Computed properties of NbSn3S8 (C2/m)

The starting structure is that of SnS2 (P-3m1), with 1/4 of the Sn replaced by Nb in one ordered arrangement.

Method
Structure relaxed by r2SCAN+D3(BJ) in our DFT code. Also run on that structure: the hybrid HSE06+D3(BJ) (our DFT code). Relaxed separately: rVV10 (our DFT code).

Computing times, on virtual CPUs of a shared AMD EPYC server
Method | k-points | One run
r2SCAN+D3(BJ) (our DFT code) | 9×9×9 | 3.4 min on 2 CPUs
r2SCAN+D3(BJ) (VASP) | 9×9×9 | not given
rVV10 (our DFT code) | 9×9×9 | 98 s on 2 CPUs
r2SCAN (our DFT code) | 9×9×9 | 3.4 min on 2 CPUs
HSE06+D3(BJ) (our DFT code) | 9×9×9 | 4.4 min on 16 CPUs
One run is the wall time to compute the 12-atom cell from scratch, at fixed geometry with those k-points, plus any analysis of its bands, orbitals and charges, which differs between methods.

The formation energy's elemental references include the S8 molecule. HSE06+D3(BJ) tends to make a metal's bands too wide and its moments too large, so a GGA is often nearer to measurement. The density of states is a broadened average over interpolated bands, and can be 20% or more from the value at the Fermi level itself.

Structure
data_NbSn3S8
_symmetry_space_group_name_H-M 'C2/m'
_symmetry_Int_Tables_number 12
_cell_length_a 13.347
_cell_length_b 3.582
_cell_length_c 12.839
_cell_angle_alpha 90
_cell_angle_beta 118.54
_cell_angle_gamma 90
loop_
_atom_site_label
_atom_site_fract_x
_atom_site_fract_y
_atom_site_fract_z
S1 0.1208 0 0.1402
S2 0.1253 0 0.6457
S3 0.3802 0 0.0986
S4 0.3741 0 0.6025
Nb1 0 0.5 0
Sn1 0.0015 0 0.2521
Sn2 0 0.5 0.5

Properties
Property | r2SCAN+D3(BJ) | HSE06+D3(BJ) | rVV10
Formation energy (eV/atom) | −0.717 | n/a | −0.626
Volume per atom (Å³) | 22.47 | n/a | 23.09
Bulk modulus (GPa) | n/a | n/a | 37
Density of states within 0.4 eV of E_F (states/eV per atom) | 0.21 | 0.14 | 0.25
Shear modulus (GPa) | n/a | n/a | 21

It has no band gap in r2SCAN+D3(BJ), and the states at the Fermi level are mainly Nb d and S p. It has none in HSE06+D3(BJ) either.

Stability
At 0 K, rVV10 finds it unstable, with imaginary vibration at the zone centre (down to 69i cm⁻¹).